Relaxed structures: TiCoSn

Films of TiCoSn were cut with (10-10) or (11-20) faces. Each has the bulk's composition, and bare surfaces. The in-plane lattice was held at the bulk's, and all atoms relaxed.

TiCoSn (P63/mmc), relaxed in r2SCAN+rVV10:
{"group": "P6_3/mmc", "cell": {"a": 4.392, "c": 5.465}, "sites": [["Co", "2c", "1/3", "2/3", 0.25], ["Sn", "2d", "1/3", "2/3", 0.75], ["Ti", "2a", 0, 0, 0]]}

The (10-10) surface of TiCoSn (P63/mmc), 11.4 Å film, relaxed in r2SCAN:
18
Lattice="4.4046 0 0 0 5.4883 0 0 0 23.1166" pbc="T T F"
Sn 0 4.116 6.326
Co 0 1.372 6.605
Ti 2.202 0 7.642
Ti 2.202 2.744 7.642
Sn 0 1.372 9.039
Co 0 4.116 9.013
Co 2.202 1.372 10.304
Sn 2.202 4.116 10.25
Ti 0 0 11.558
Ti 0 2.744 11.558
Co 2.202 4.116 12.812
Sn 2.202 1.372 12.866
Co 0 1.372 14.103
Sn 0 4.116 14.077
Ti 2.202 0 15.475
Ti 2.202 2.744 15.475
Co 0 4.116 16.511
Sn 0 1.372 16.79

The (10-10) surface of TiCoSn (P63/mmc), 11.4 Å film, relaxed in PBEsol:
18
Lattice="4.3806 0 0 0 5.4449 0 0 0 23.1166" pbc="T T F"
Sn 0 4.084 6.338
Co 0 1.361 6.646
Ti 2.19 0.003 7.658
Ti 2.19 2.72 7.658
Co 0 4.084 9.006
Sn 0 1.361 9.064
Sn 2.19 4.084 10.248
Co 2.19 1.361 10.322
Ti 0 0 11.558
Ti 0 2.722 11.558
Co 2.19 4.084 12.794
Sn 2.19 1.361 12.869
Co 0 1.361 14.111
Sn 0 4.084 14.052
Ti 2.19 2.725 15.459
Ti 2.19 5.442 15.459
Co 0 4.084 16.47
Sn 0 1.361 16.778

The (10-10) surface of TiCoSn (P63/mmc), 11.4 Å film, relaxed in r2SCAN+rVV10:
18
Lattice="4.3925 0 0 0 5.465 0 0 0 23.1166" pbc="T T F"
Sn 0 4.099 6.333
Co 0 1.366 6.615
Ti 2.196 0.001 7.652
Ti 2.196 2.731 7.652
Sn 0 1.366 9.046
Co 0 4.099 9.015
Co 2.196 1.366 10.309
Sn 2.196 4.099 10.252
Ti 0 0 11.558
Ti 0 2.732 11.558
Co 2.196 4.099 12.808
Sn 2.196 1.366 12.864
Co 0 1.366 14.102
Sn 0 4.099 14.071
Ti 2.196 2.734 15.464
Ti 2.196 5.464 15.464
Co 0 4.099 16.502
Sn 0 1.366 16.784

The (11-20) surface of TiCoSn (P63/mmc), 8.8 Å film, relaxed in r2SCAN:
24
Lattice="5.4883 0 0 0 7.629 0 0 0 19.5709" pbc="T T F"
Sn 1.372 1.323 6.035
Sn 4.116 6.306 6.035
Co 4.116 1.303 6.741
Co 1.372 6.326 6.741
Ti 0 3.815 6.764
Ti 2.744 3.815 6.764
Ti 0 0 8.267
Ti 2.744 0 8.267
Co 1.372 2.517 8.463
Co 4.116 5.112 8.463
Sn 4.116 2.587 8.948
Sn 1.372 5.042 8.948
Sn 1.372 1.228 10.623
Sn 4.116 6.401 10.623
Co 4.116 1.298 11.108
Co 1.372 6.331 11.108
Ti 0 3.815 11.304
Ti 2.744 3.815 11.304
Ti 0 0 12.807
Ti 2.744 0 12.807
Co 1.372 2.511 12.83
Co 4.116 5.118 12.83
Sn 4.116 2.492 13.536
Sn 1.372 5.137 13.536

The (11-20) surface of TiCoSn (P63/mmc), 8.8 Å film, relaxed in PBEsol:
24
Lattice="5.4449 0 0 0 7.5875 0 0 0 19.5709" pbc="T T F"
Sn 1.361 1.281 6.048
Sn 4.084 6.306 6.048
Ti 0 3.794 6.735
Ti 2.722 3.794 6.735
Co 4.084 1.337 6.759
Co 1.361 6.25 6.759
Ti 0 0 8.301
Ti 2.722 0 8.301
Co 1.361 2.457 8.457
Co 4.084 5.13 8.457
Sn 4.084 2.6 8.943
Sn 1.361 4.987 8.943
Sn 1.361 1.194 10.628
Sn 4.084 6.394 10.628
Co 4.084 1.337 11.114
Co 1.361 6.251 11.114
Ti 0 3.794 11.27
Ti 2.722 3.794 11.27
Ti 0 0 12.836
Ti 2.722 0 12.836
Co 1.361 2.456 12.812
Co 4.084 5.131 12.812
Sn 4.084 2.513 13.523
Sn 1.361 5.075 13.523

The (11-20) surface of TiCoSn (P63/mmc), 8.8 Å film, relaxed in r2SCAN+rVV10:
24
Lattice="5.465 0 0 0 7.608 0 0 0 19.5709" pbc="T T F"
Sn 1.366 1.31 6.053
Sn 4.099 6.298 6.053
Co 4.099 1.312 6.741
Ti 0 3.804 6.75
Ti 2.732 3.804 6.75
Co 1.366 6.296 6.741
Ti 0 0 8.293
Ti 2.732 0 8.293
Co 1.366 2.5 8.478
Co 4.099 5.108 8.478
Sn 4.099 2.585 8.939
Sn 1.366 5.023 8.939
Sn 1.366 1.219 10.632
Sn 4.099 6.389 10.632
Co 4.099 1.304 11.093
Co 1.366 6.304 11.093
Ti 0 3.804 11.278
Ti 2.732 3.804 11.278
Ti 0 0 12.821
Ti 2.732 0 12.821
Co 1.366 2.492 12.83
Co 4.099 5.116 12.83
Sn 4.099 2.494 13.518
Sn 1.366 5.114 13.518
